Relaxed structures: SiC

Hydrostatic pressure was applied to SiC. The atoms and the lattice relaxed at each pressure.

SiC (P-6m2), relaxed in BEEF-vdW (VASP):
{"group": "P-6m2", "cell": {"a": 3.093, "c": 7.176}, "sites": [["C", "1a", 0, 0, 0], ["C", "1f", "2/3", "1/3", 0.5], ["Si", "1b", 0, 0, 0.5], ["Si", "1c", "1/3", "2/3", 0]]}

SiC (P-6m2), at 1 GPa, relaxed in r2SCAN+rVV10 (VASP):
{"group": "P-6m2", "cell": {"a": 3.075, "c": 6.632}, "sites": [["C", "1a", 0, 0, 0], ["C", "1f", "2/3", "1/3", 0.5], ["Si", "1b", 0, 0, 0.5], ["Si", "1c", "1/3", "2/3", 0]]}

SiC (P-6m2), at 1 GPa, relaxed in rev-vdW-DF2 (Quantum ESPRESSO):
{"group": "P-6m2", "cell": {"a": 3.095, "c": 6.451}, "sites": [["C", "1a", 0, 0, 0], ["C", "1f", "2/3", "1/3", 0.5], ["Si", "1b", 0, 0, 0.5], ["Si", "1c", "1/3", "2/3", 0]]}

SiC (P-6m2), at 1 GPa, relaxed in LDA (GPAW):
{"group": "P-6m2", "cell": {"a": 3.073, "c": 6.222}, "sites": [["C", "1a", 0, 0, 0], ["C", "1f", "2/3", "1/3", 0.5], ["Si", "1b", 0, 0, 0.5], ["Si", "1c", "1/3", "2/3", 0]]}

SiC (P-6m2), at 1 GPa, relaxed in BEEF-vdW (VASP):
{"group": "P-6m2", "cell": {"a": 3.089, "c": 6.906}, "sites": [["C", "1a", 0, 0, 0], ["C", "1f", "2/3", "1/3", 0.5], ["Si", "1b", 0, 0, 0.5], ["Si", "1c", "1/3", "2/3", 0]]}

SiC (P-6m2), at 2 GPa, relaxed in r2SCAN+rVV10 (VASP):
{"group": "P-6m2", "cell": {"a": 3.071, "c": 6.479}, "sites": [["C", "1a", 0, 0, 0], ["C", "1f", "2/3", "1/3", 0.5], ["Si", "1b", 0, 0, 0.5], ["Si", "1c", "1/3", "2/3", 0]]}

SiC (P-6m2), at 2 GPa, relaxed in rev-vdW-DF2 (Quantum ESPRESSO):
{"group": "P-6m2", "cell": {"a": 3.092, "c": 6.308}, "sites": [["C", "1a", 0, 0, 0], ["C", "1f", "2/3", "1/3", 0.5], ["Si", "1b", 0, 0, 0.5], ["Si", "1c", "1/3", "2/3", 0]]}

SiC (P-6m2), at 2 GPa, relaxed in LDA (GPAW):
{"group": "P-6m2", "cell": {"a": 3.07, "c": 6.095}, "sites": [["C", "1a", 0, 0, 0], ["C", "1f", "2/3", "1/3", 0.5], ["Si", "1b", 0, 0, 0.5], ["Si", "1c", "1/3", "2/3", 0]]}

SiC (P-6m2), at 2 GPa, relaxed in BEEF-vdW (VASP):
{"group": "P-6m2", "cell": {"a": 3.085, "c": 6.705}, "sites": [["C", "1a", 0, 0, 0], ["C", "1f", "2/3", "1/3", 0.5], ["Si", "1b", 0, 0, 0.5], ["Si", "1c", "1/3", "2/3", 0]]}

SiC (P-6m2), at 3 GPa, relaxed in r2SCAN+rVV10 (VASP):
{"group": "P-6m2", "cell": {"a": 3.068, "c": 6.35}, "sites": [["C", "1a", 0, 0, 0], ["C", "1f", "2/3", "1/3", 0.5], ["Si", "1b", 0, 0, 0.5], ["Si", "1c", "1/3", "2/3", 0]]}

SiC (P-6m2), at 3 GPa, relaxed in rev-vdW-DF2 (Quantum ESPRESSO):
{"group": "P-6m2", "cell": {"a": 3.088, "c": 6.189}, "sites": [["C", "1a", 0, 0, 0], ["C", "1f", "2/3", "1/3", 0.5], ["Si", "1b", 0, 0, 0.5], ["Si", "1c", "1/3", "2/3", 0]]}

SiC (P-6m2), at 3 GPa, relaxed in LDA (GPAW):
{"group": "P-6m2", "cell": {"a": 3.067, "c": 5.99}, "sites": [["C", "1a", 0, 0, 0], ["C", "1f", "2/3", "1/3", 0.5], ["Si", "1b", 0, 0, 0.5], ["Si", "1c", "1/3", "2/3", 0]]}

SiC (P-6m2), at 3 GPa, relaxed in BEEF-vdW (VASP):
{"group": "P-6m2", "cell": {"a": 3.081, "c": 6.542}, "sites": [["C", "1a", 0, 0, 0], ["C", "1f", "2/3", "1/3", 0.5], ["Si", "1b", 0, 0, 0.5], ["Si", "1c", "1/3", "2/3", 0]]}

SiC (P-6m2), at 4 GPa, relaxed in r2SCAN+rVV10 (VASP):
{"group": "P-6m2", "cell": {"a": 3.065, "c": 6.242}, "sites": [["C", "1a", 0, 0, 0], ["C", "1f", "2/3", "1/3", 0.5], ["Si", "1b", 0, 0, 0.5], ["Si", "1c", "1/3", "2/3", 0]]}

SiC (P-6m2), at 4 GPa, relaxed in rev-vdW-DF2 (Quantum ESPRESSO):
{"group": "P-6m2", "cell": {"a": 3.085, "c": 6.087}, "sites": [["C", "1a", 0, 0, 0], ["C", "1f", "2/3", "1/3", 0.5], ["Si", "1b", 0, 0, 0.5], ["Si", "1c", "1/3", "2/3", 0]]}

SiC (P-6m2), at 4 GPa, relaxed in LDA (GPAW):
{"group": "P-6m2", "cell": {"a": 3.065, "c": 5.898}, "sites": [["C", "1a", 0, 0, 0], ["C", "1f", "2/3", "1/3", 0.5], ["Si", "1b", 0, 0, 0.5], ["Si", "1c", "1/3", "2/3", 0]]}

SiC (P-6m2), at 4 GPa, relaxed in BEEF-vdW (VASP):
{"group": "P-6m2", "cell": {"a": 3.078, "c": 6.404}, "sites": [["C", "1a", 0, 0, 0], ["C", "1f", "2/3", "1/3", 0.5], ["Si", "1b", 0, 0, 0.5], ["Si", "1c", "1/3", "2/3", 0]]}
